Tetragonal Lu2Sc4Al2N from first principles

Lu2Sc4Al2N was derived from Sc6Al2N (Fm-3m) by replacing 33.3% of the Sc by Lu in an ordered pattern.

Structure relaxed by r2SCAN in a DFT program. Relaxed separately: the hybrid HSE06, PBEsol and the machine-learned potential PET-OMAD-S.

Computing times, on virtual CPUs of a shared AMD EPYC server
Method | k-points | One run
r2SCAN | 7×7×7 | 52 s on 1 CPU
PBEsol | 7×7×7 | 35 s on 1 CPU
r2SCAN+SOC | 7×7×7 | 87 s on 4 CPUs
HSE06 | 7×7×7 | 42 s on 8 CPUs
PET-OMAD-S | n/a | under 1 s on 1 CPU
One run is the wall time to compute the 9-atom cell from scratch, at fixed geometry with those k-points, plus any analysis of its bands, orbitals and charges, which differs between methods.

HSE06 tends to make a metal's bands too wide and its moments too large, so a GGA is often nearer to measurement. The density of states is a broadened average over interpolated bands, and can be 20% or more from the value at the Fermi level itself.

The crystal is tetragonal (I4/mmm). Its primitive cell in extended XYZ format, in Å:
9
Lattice="0 4.4755 4.4755 4.5574 0 4.4755 4.5574 4.4755 0" pbc="T T T"
N 0 0 0
Al 2.279 2.238 2.238
Al 6.836 6.713 6.713
Lu 2.283 4.476 4.476
Lu 6.832 4.476 4.476
Sc 4.557 2.179 4.476
Sc 4.557 6.773 4.476
Sc 4.557 4.476 2.179
Sc 4.557 4.476 6.773

At 0 K, PBEsol finds no imaginary vibration at the zone centre. Its r2SCAN energy of mixing from Sc6Al2N and Lu6Al2N in the Fm-3m structure is +5 meV/atom.

Property | r2SCAN | HSE06 | PBEsol | PET-OMAD-S
Formation energy (eV/atom) | −0.724 | −0.686 | −0.684 | −0.675
Volume per atom (Å³) | 20.29 | 20.51 | 19.72 | 19.81
Bulk modulus (GPa) | 80 | n/a | 80 | 76
Density of states within 0.4 eV of E_F (states/eV per atom) | 0.82 | 0.69 | 0.80 | n/a
Shear modulus (GPa) | 54 | n/a | 56 | 47
Debye temperature from elasticity (K) | 381 | n/a | 385 | 355

It has no band gap in r2SCAN, and the states at the Fermi level are mainly Sc d and Lu d. It has none in HSE06 either.